Tetragonal MgAg2HfTe4 from first principles

MgAg2HfTe4 was built from MgCu2SnTe4 (I-42m) by replacing Sn by Hf, then replacing Cu by Ag.

Method
We optimised the atoms and lattice with plane-wave r2SCAN in our DFT code, keeping the symmetry. We then ran G0W0@r2SCAN (VASP) on the result. For comparison we relaxed it with PBEsol (our DFT code).

Computing times, on virtual CPUs of a shared AMD EPYC server
Method | k-points | One run
r2SCAN (our DFT code) | 6×6×6 | 1.9 min on 1 CPU
PBEsol (our DFT code) | 6×6×6 | 74 s on 1 CPU
B3PW91 (VASP) | 3×3×3 | not given
HSE06 (VASP) | 3×3×3 | not given
G0W0@r2SCAN (VASP) | 4×4×4 | not given
evGW@r2SCAN (VASP) | 2×2×2 | not given
One run is the wall time to compute the 8-atom cell from scratch, at fixed geometry with those k-points, plus any analysis of its bands, orbitals and charges, which differs between methods.

The G0W0@r2SCAN gap is rough, as its basis and k-mesh aren't fully converged. Spin-orbit coupling is left out of the properties listed below, though the crystal holds Te.

Structure
The crystal is tetragonal (I-42m). Its primitive cell in extended XYZ format, in Å:
8
Lattice="3.2302 -3.2302 6.4191 -3.2302 3.2302 6.4191 -3.2302 -3.2302 -6.4191" pbc="T T T"
Mg 0 0 0
Ag -3.23 0 3.21
Ag 0 -3.23 3.21
Hf 0 0 6.419
Te 1.582 -1.582 8.001
Te -1.582 -1.582 4.838
Te -1.582 1.582 8.001
Te -1.649 -1.649 -1.582

Stability
At 0 K, r2SCAN finds no imaginary vibration at the zone centre.

Properties
Band gap (eV): r2SCAN gives 1.43, G0W0@r2SCAN gives 2.10, PBEsol gives 1.11
Formation energy (eV/atom): r2SCAN gives −0.562, PBEsol gives −0.372
Volume per atom (Å³): r2SCAN gives 33.49, PBEsol gives 32.34
Mean static permittivity: r2SCAN gives 9.7, PBEsol gives 11.1
Bulk modulus (GPa): PBEsol gives 44
Harmonic-mean electron mass (m_e): PBEsol gives 0.685

In r2SCAN the gap is indirect; the valence edge is mainly Te p; the conduction edge is mainly Hf d. evGW@r2SCAN tends to overestimate gaps. The self-consistent evGW@r2SCAN in the program VASP gives a band gap of 2.38 eV. Local-orbital optB88-vdW in the program CP2K has no result, as it failed a test of convergence.